Relaxed structures: WTiO4

The amount of N in WTiO4 was varied, by putting it in place of one O atom (next to 2 Ti and 1 W) in cells of 30, 12 and 6 atoms. In each cell the atoms and the lattice relaxed.

WTiO4 (I-4m2), relaxed in r2SCAN (our DFT code):
{"group": "I-4m2", "cell": {"a": 3.902, "c": 8.617}, "sites": [["O", "4e", 0, 0, 0.2373], ["O", "4f", 0, 0.5, 0.0065], ["Ti", "2c", 0, 0.5, 0.25], ["W", "2a", 0, 0, 0]]}

WTiO4 (I-4m2), relaxed in TM (VASP):
{"group": "I-4m2", "cell": {"a": 3.926, "c": 8.542}, "sites": [["O", "4e", 0, 0, 0.2581], ["O", "4f", 0, 0.5, 0.5034], ["Ti", "2d", 0, 0.5, 0.75], ["W", "2b", 0, 0, 0.5]]}

N substituting for O (next to 2 Ti and 1 W) in WTiO4 (I-4m2), 5% N, relaxed in r2SCAN (our DFT code) (doubtful: the cells may differ in a second way, such as a distortion that only some of them made, so their differences needn't come from the stated change):
30
Lattice="5.4669 -2.7326 -4.5476 -2.8102 -5.5127 -4.4826 -5.5376 2.7326 -4.4612" pbc="T T T"
Ti -4.233 -4.714 -11.002
O -2.759 -3.438 -11.031
O -1.447 -2.037 -9.234
W -0.058 -6.215 -9.112
O -4.212 -2.078 -9.079
W -2.892 -3.47 -9.019
O 1.293 -7.548 -8.788
O -1.459 -4.879 -8.789
W -0.071 -0.688 -8.774
O -0.006 -6.132 -7.076
O 2.618 -3.489 -7.097
O -2.779 -3.468 -6.987
Ti -4.196 -2.078 -7.025
O -5.613 -0.688 -6.964
N -0.057 -0.688 -6.968
Ti -1.502 -4.823 -6.73
O -0.158 -3.45 -6.546
O -5.51 -3.443 -6.483
Ti 1.315 -2.174 -6.541
O -2.874 -0.713 -6.503
O -4.179 -2.078 -4.795
O -1.443 -4.851 -4.73
W -2.83 -0.674 -4.585
W 0.006 -3.419 -4.537
O 1.388 -2.075 -4.51
O -1.464 0.699 -4.487
O -1.424 -2.009 -4.284
O -4.175 0.659 -4.24
Ti -1.348 -2.065 -2.226
O -0.017 -0.688 -1.926

N substituting for O (next to 2 Ti and 1 W) in WTiO4 (I-4m2), 12.5% N, relaxed in r2SCAN (our DFT code) (doubtful: the cells may differ in a second way, such as a distortion that only some of them made, so their differences needn't come from the stated change):
12
Lattice="0.1142 -2.7607 4.5719 -0.0424 2.7607 4.5732 -5.5252 0.1563 0.0434" pbc="T T T"
Ti -1.248 0.666 2.141
N 0.037 -0.69 2.176
O -2.722 -0.612 2.669
O -4.042 -1.987 4.372
O -1.376 0.763 4.352
W -2.707 -0.612 4.644
O -1.298 -1.99 4.763
O -4.113 0.766 4.785
W -0.021 2.071 4.762
O -2.692 -0.612 6.492
Ti -4.247 0.871 6.737
O 0.076 -0.69 7.172

N substituting for O (next to 2 Ti and 1 W) in WTiO4 (I-4m2), 12.5% N, relaxed in PBEsol (our DFT code) (doubtful: the cells may differ in a second way, such as a distortion that only some of them made, so their differences needn't come from the stated change):
12
Lattice="0.1083 -2.7531 4.5389 -0.037 2.7531 4.54 -5.5093 0.1451 0.0432" pbc="T T T"
Ti -1.257 0.666 2.122
N 0.035 -0.688 2.164
O -2.716 -0.616 2.635
O -4.029 -1.987 4.348
O -1.376 0.756 4.327
W -2.7 -0.616 4.619
O -1.291 -1.991 4.712
O -4.108 0.76 4.735
W -0.017 2.065 4.721
O -2.686 -0.616 6.479
Ti -4.22 0.855 6.685
O 0.074 -0.688 7.121

N substituting for O (next to 2 Ti and 1 W) in WTiO4 (I-4m2), 25% N, relaxed in r2SCAN (our DFT code):
6
Lattice="2.8194 -2.8195 -0.0221 2.6613 2.6614 -0.0209 -2.7031 0.0791 4.7626" pbc="T T T"
W 2.682 1.976 0.146
O 4.093 0.567 0.236
N 0.035 -0.685 1.986
Ti 1.448 -2.095 2.289
O 2.782 -0.764 2.718
O -1.355 0.725 4.401

N substituting for O (next to 2 Ti and 1 W) in WTiO4 (I-4m2), 25% N, relaxed in PBEsol (our DFT code):
6
Lattice="2.8147 -2.8148 -0.0221 2.6557 2.6558 -0.0208 -2.6985 0.0795 4.7061" pbc="T T T"
W 2.677 1.972 0.147
O 4.085 0.565 0.207
N 0.036 -0.684 2.005
Ti 1.445 -2.091 2.235
O 2.776 -0.763 2.677
O -1.353 0.724 4.366

N substituting for O (next to 2 Ti and 1 W) in WTiO4 (I-4m2), 25% N, relaxed in TM (VASP):
6
Lattice="2.8471 -2.8472 -0.0223 2.6817 2.6818 -0.021 -2.7277 0.0827 4.6957" pbc="T T T"
O 4.128 0.567 0.195
W 2.704 1.991 0.162
N 0.036 -0.691 2.014
Ti 1.462 -2.115 2.232
O 2.806 -0.774 2.642
O -1.369 0.732 4.364
